Relaxed structures: ScVSi2

A uniaxial stress strained ScVSi2 along [001]. Positive strain is tensile. Indices refer to the conventional cell of the ordered crystal (Pmc21). The atoms and the rest of the lattice relaxed, so that the only stress is the imposed one.

ScVSi2 (Pmc21), relaxed in PBEsol (GPAW):
{"group": "Pmc2_1", "cell": {"a": 3.646, "b": 5.03, "c": 6.551}, "sites": [["Sc", "2b", 0.5, 0.3789, 0.3248], ["Si", "2a", 0, 0.3841, 0.0414], ["Si", "2b", 0.5, 0.102, 0.9563], ["V", "2a", 0, 0.123, 0.6775]]}

ScVSi2 (Pmc21), relaxed in PBE (VASP):
{"group": "Pmc2_1", "cell": {"a": 3.669, "b": 5.076, "c": 6.628}, "sites": [["Sc", "2b", 0.5, 0.3786, 0.3248], ["Si", "2a", 0, 0.382, 0.041], ["Si", "2b", 0.5, 0.1024, 0.9563], ["V", "2a", 0, 0.1233, 0.6778]]}

ScVSi2 (Pmc21), +1.5% uniaxial strain along [001], relaxed in PBEsol (GPAW):
{"group": "Pmc2_1", "cell": {"a": 3.626, "b": 5.015, "c": 6.649}, "sites": [["Sc", "2b", 0.5, 0.3792, 0.3227], ["Si", "2a", 0, 0.3859, 0.0413], ["Si", "2b", 0.5, 0.1009, 0.9572], ["V", "2a", 0, 0.1239, 0.6788]]}

ScVSi2 (Pmc21), +1.5% uniaxial strain along [001], relaxed in PBE (VASP):
{"group": "Pmc2_1", "cell": {"a": 3.65, "b": 5.06, "c": 6.728}, "sites": [["Sc", "2b", 0.5, 0.3789, 0.3228], ["Si", "2a", 0, 0.3838, 0.041], ["Si", "2b", 0.5, 0.1014, 0.9573], ["V", "2a", 0, 0.1242, 0.6789]]}

ScVSi2 (Pmc21), +3% uniaxial strain along [001], relaxed in PBEsol (GPAW):
{"group": "Pmc2_1", "cell": {"a": 3.607, "b": 5.0, "c": 6.747}, "sites": [["Sc", "2b", 0.5, 0.3795, 0.3207], ["Si", "2a", 0, 0.3877, 0.0412], ["Si", "2b", 0.5, 0.0998, 0.9581], ["V", "2a", 0, 0.1246, 0.68]]}

ScVSi2 (Pmc21), +3% uniaxial strain along [001], relaxed in PBE (VASP):
{"group": "Pmc2_1", "cell": {"a": 3.631, "b": 5.044, "c": 6.827}, "sites": [["Sc", "2b", 0.5, 0.3792, 0.3208], ["Si", "2a", 0, 0.3858, 0.0409], ["Si", "2b", 0.5, 0.1004, 0.9582], ["V", "2a", 0, 0.125, 0.6801]]}

ScVSi2 (Pmc21), +4.5% uniaxial strain along [001], relaxed in PBEsol (GPAW):
{"group": "Pmc2_1", "cell": {"a": 3.589, "b": 4.984, "c": 6.846}, "sites": [["Sc", "2b", 0.5, 0.3799, 0.3187], ["Si", "2a", 0, 0.3896, 0.041], ["Si", "2b", 0.5, 0.0987, 0.9591], ["V", "2a", 0, 0.1252, 0.6812]]}

ScVSi2 (Pmc21), +4.5% uniaxial strain along [001], relaxed in PBE (VASP):
{"group": "Pmc2_1", "cell": {"a": 3.614, "b": 5.027, "c": 6.926}, "sites": [["Sc", "2b", 0.5, 0.3795, 0.3188], ["Si", "2a", 0, 0.3877, 0.0409], ["Si", "2b", 0.5, 0.0994, 0.9591], ["V", "2a", 0, 0.1256, 0.6812]]}

ScVSi2 (Pmc21), +4.5% uniaxial strain along [001], other dimensions held, relaxed in PBEsol (GPAW):
{"group": "Pmc2_1", "cell": {"a": 3.646, "b": 5.03, "c": 6.846}, "sites": [["Sc", "2b", 0.5, 0.3803, 0.3195], ["Si", "2a", 0, 0.3872, 0.0408], ["Si", "2b", 0.5, 0.0994, 0.9588], ["V", "2a", 0, 0.1247, 0.6809]]}

ScVSi2 (Pmc21), +4.5% uniaxial strain along [001], other dimensions held, relaxed in PBE (VASP):
{"group": "Pmc2_1", "cell": {"a": 3.669, "b": 5.076, "c": 6.926}, "sites": [["Sc", "2b", 0.5, 0.3799, 0.3197], ["Si", "2a", 0, 0.3853, 0.0406], ["Si", "2b", 0.5, 0.1, 0.9587], ["V", "2a", 0, 0.1249, 0.681]]}
